Relaxed structures: TaW3SSe7

One point defect at a time was put into TaW3SSe7: W-on-Se antisite (site 1 of 7); Se vacancy (site 2 of 7); Se vacancy (site 6 of 7). The perfect cell has 24 atoms. Its lattice was held, and the atoms relaxed.

TaW3SSe7 (Cm), relaxed in r2SCAN+rVV10:
{"group": "Cm", "cell": {"a": 26.551, "b": 3.319, "c": 5.76, "beta": 102.52}, "sites": [["S", "2a", 0.1843, 0, 0.8503], ["Se", "2a", 0.0617, 0, 0.7283], ["Se", "2a", 0.0631, 0.5, 0.2286], ["Se", "2a", 0.1904, 0.5, 0.3562], ["Se", "2a", 0.3087, 0, 0.6453], ["Se", "2a", 0.311, 0.5, 0.142], ["Se", "2a", 0.4381, 0.5, 0.2694], ["Se", "2a", 0.4405, 0, 0.7766], ["Ta", "2a", 0.3745, 0.5, 0.5499], ["W", "2a", 0.1266, 0.5, 0.9554], ["W", "2a", 0.1266, 0, 0.4632], ["W", "2a", 0.3746, 0, 0.0346]]}

A neutral W-on-Se antisite (site 1 of 7) in TaW3SSe7 (Cm), 24-atom cell, relaxed in r2SCAN+rVV10:
24
Lattice="0 -6.6387 0 -1.1805 3.3194 5.6379 -12.0949 1.6597 -5.4728" pbc="T T T"
W -9.257 -3.331 -3.964
W -9.256 0.013 -3.965
Se -11.076 -1.659 -3.374
Se -11.071 1.66 -3.376
Se -7.802 -4.979 -2.695
Se -7.803 -1.659 -2.71
Ta -9.814 -1.66 -1.139
Ta -9.845 1.661 -1.145
Se -11.707 -0.023 -0.543
Se -11.708 3.344 -0.544
Se -4.904 -1.667 0.021
Se -4.904 1.666 0.021
Se -8.389 -3.324 0.164
Se -8.389 0.006 0.165
Se -1.671 -5.014 0.704
Se -1.671 -1.625 0.704
W -3.52 -0.001 1.305
W -3.455 -3.32 1.428
S -5.335 -0.001 2.86
S -5.396 3.319 2.856
Se -2.22 -0.001 3.477
W -2.05 -3.321 3.618
W -4.031 -1.733 4.057
W -4.032 1.732 4.057

A neutral W-on-Se antisite (site 1 of 7) in TaW3SSe7 (Cm), 24-atom cell, relaxed in rVV10:
24
Lattice="0 -6.7384 0 -1.1982 3.3692 5.7198 -12.146 1.6846 -5.5252" pbc="T T T"
W -9.245 -3.38 -3.985
W -9.244 0.013 -3.985
Se -11.1 -1.683 -3.39
Se -11.098 1.685 -3.392
Se -7.761 -5.053 -2.695
Se -7.764 -1.684 -2.709
Ta -9.814 -1.684 -1.118
Ta -9.843 1.686 -1.125
Se -11.738 -0.019 -0.516
Se -11.739 3.39 -0.517
Se -5.003 -1.691 0.01
Se -5.002 1.689 0.01
Se -8.36 -3.373 0.203
Se -8.36 0.006 0.204
Se -1.705 -5.087 0.707
Se -1.705 -1.653 0.706
W -3.59 -0.001 1.318
W -3.529 -3.37 1.446
S -5.43 -0.001 2.892
S -5.503 3.369 2.887
Se -2.259 -0.001 3.527
W -2.113 -3.371 3.652
W -4.112 -1.764 4.103
W -4.112 1.762 4.103

A neutral Se vacancy (site 2 of 7) in TaW3SSe7 (Cm), 24-atom cell, relaxed in r2SCAN+rVV10:
23
Lattice="0 -6.6387 0 -1.1805 3.3194 5.6379 -12.0949 1.6597 -5.4728" pbc="T T T"
W -9.039 0 -4.06
W -9.089 -3.319 -3.864
Se -10.865 -1.618 -3.273
Se -10.865 1.618 -3.273
Se -7.668 -5.013 -2.645
Se -7.669 -1.625 -2.645
Ta -9.685 -1.804 -0.956
Ta -9.685 1.804 -0.956
Se -11.475 0 -0.464
Se -11.688 3.319 -0.494
Se -5.046 -1.664 -0.06
Se -5.047 1.664 -0.059
Se -8.26 0 0.235
Se -1.815 -4.98 0.615
Se -1.819 -1.659 0.616
W -3.626 -3.32 1.244
W -3.632 0 1.241
S -5.484 0 2.793
S -5.481 3.319 2.794
Se -2.37 -3.317 3.447
Se -2.372 -0.002 3.443
W -4.209 -1.659 4.019
W -4.207 1.659 4.018

A neutral Se vacancy (site 2 of 7) in TaW3SSe7 (Cm), 24-atom cell, relaxed in rVV10:
23
Lattice="0 -6.7384 0 -1.1982 3.3692 5.7198 -12.146 1.6846 -5.5252" pbc="T T T"
W -9.069 0 -4.106
W -9.123 -3.369 -3.9
Se -10.93 -1.643 -3.301
Se -10.93 1.644 -3.301
Se -7.675 -5.089 -2.66
Se -7.675 -1.649 -2.66
Ta -9.728 -1.839 -0.946
Ta -9.727 1.84 -0.946
Se -11.548 0 -0.454
Se -11.778 3.369 -0.486
Se -5.1 -1.69 -0.056
Se -5.101 1.69 -0.055
Se -8.278 0 0.256
Se -1.807 -5.055 0.633
Se -1.811 -1.684 0.634
W -3.653 -3.37 1.27
W -3.658 0 1.267
S -5.534 0 2.842
S -5.531 3.369 2.843
Se -2.368 -3.366 3.507
Se -2.37 -0.003 3.503
W -4.243 -1.684 4.083
W -4.241 1.684 4.083

A neutral Se vacancy (site 6 of 7) in TaW3SSe7 (Cm), 24-atom cell, relaxed in r2SCAN+rVV10 (doubtful: the cells may differ in a second way, such as a distortion that only some of them made, so their differences needn't come from the stated change):
23
Lattice="0 -6.6387 0 -1.1805 3.3194 5.6379 -12.0949 1.6597 -5.4728" pbc="T T T"
W -9.083 -3.329 -3.942
W -9.105 -0.013 -3.838
Se -10.908 -1.692 -3.273
Se -10.906 1.671 -3.272
Se -7.676 -4.969 -2.6
Se -7.674 -1.693 -2.597
Ta -9.7 -1.6 -0.997
Ta -9.697 1.577 -0.997
Se -11.609 -0.01 -0.452
Se -11.513 3.308 -0.42
Se -5.025 1.674 -0.087
Se -8.266 -3.33 0.262
Se -8.165 -0.013 0.272
Se -1.834 -4.967 0.62
Se -1.783 -1.648 0.591
W -3.615 -3.247 1.194
W -3.614 -0.047 1.193
S -5.462 0.001 2.776
S -5.463 3.342 2.777
Se -2.375 -3.336 3.403
Se -2.375 0.04 3.403
W -4.198 -1.648 3.998
W -4.211 1.672 4.048

A neutral Se vacancy (site 6 of 7) in TaW3SSe7 (Cm), 24-atom cell, relaxed in rVV10:
23
Lattice="0 -6.7384 0 -1.1982 3.3692 5.7198 -12.146 1.6846 -5.5252" pbc="T T T"
W -9.131 -3.363 -3.921
W -9.13 -0.003 -3.918
Se -10.986 -1.683 -3.305
Se -10.98 1.686 -3.304
Se -7.677 -5.052 -2.617
Se -7.669 -1.684 -2.612
Ta -9.739 -1.681 -1.009
Ta -9.738 1.684 -1.004
Se -11.631 0.002 -0.425
Se -11.627 3.37 -0.423
Se -5.082 1.683 -0.079
Se -8.241 -3.365 0.289
Se -8.239 -0.001 0.29
Se -1.833 -5.056 0.638
Se -1.771 -1.686 0.61
W -3.645 -3.303 1.217
W -3.646 -0.07 1.217
S -5.519 -0.011 2.825
S -5.519 3.377 2.825
Se -2.38 -3.398 3.464
Se -2.38 0.025 3.464
W -4.238 -1.686 4.062
W -4.253 1.683 4.121
